Relaxed structures: B

In pure B, every B atom was replaced by Al, Ga or In. Each began in the structure of B, and the atoms and the lattice relaxed within its symmetry.

B (R-3m), relaxed in r2SCAN (VASP):
{"group": "R-3m", "cell": {"a": 4.9, "c": 12.517}, "sites": [["B", "18h", 0.0593, 0.5296, 0.8091], ["B", "18h", 0.0963, 0.5482, 0.058]]}

Al (R-3m), relaxed in r2SCAN (VASP):
{"group": "R-3m", "cell": {"a": 7.092, "c": 19.29}, "sites": [["Al", "18h", 0.0736, 0.5368, 0.8085], ["Al", "18h", 0.0821, 0.541, 0.0604]]}

Al (R-3m), relaxed in PBEsol (GPAW):
{"group": "R-3m", "cell": {"a": 7.07, "c": 19.339}, "sites": [["Al", "18h", 0.0747, 0.5373, 0.8083], ["Al", "18h", 0.0794, 0.5397, 0.0607]]}

Ga (R-3m), relaxed in r2SCAN (VASP):
{"group": "R-3m", "cell": {"a": 7.004, "c": 18.392}, "sites": [["Ga", "18h", 0.0772, 0.5386, 0.8064], ["Ga", "18h", 0.0852, 0.5426, 0.0592]]}

Ga (R-3m), relaxed in PBEsol (GPAW):
{"group": "R-3m", "cell": {"a": 7.021, "c": 18.526}, "sites": [["Ga", "18h", 0.0784, 0.5392, 0.8064], ["Ga", "18h", 0.0833, 0.5417, 0.0596]]}

In (R-3m), relaxed in r2SCAN (VASP):
{"group": "R-3m", "cell": {"a": 8.006, "c": 21.191}, "sites": [["In", "18h", 0.0797, 0.5398, 0.8062], ["In", "18h", 0.0824, 0.5412, 0.0599]]}

In (R-3m), relaxed in PBEsol (GPAW):
{"group": "R-3m", "cell": {"a": 7.915, "c": 20.97}, "sites": [["In", "18h", 0.0807, 0.5404, 0.8059], ["In", "18h", 0.0811, 0.5406, 0.0602]]}
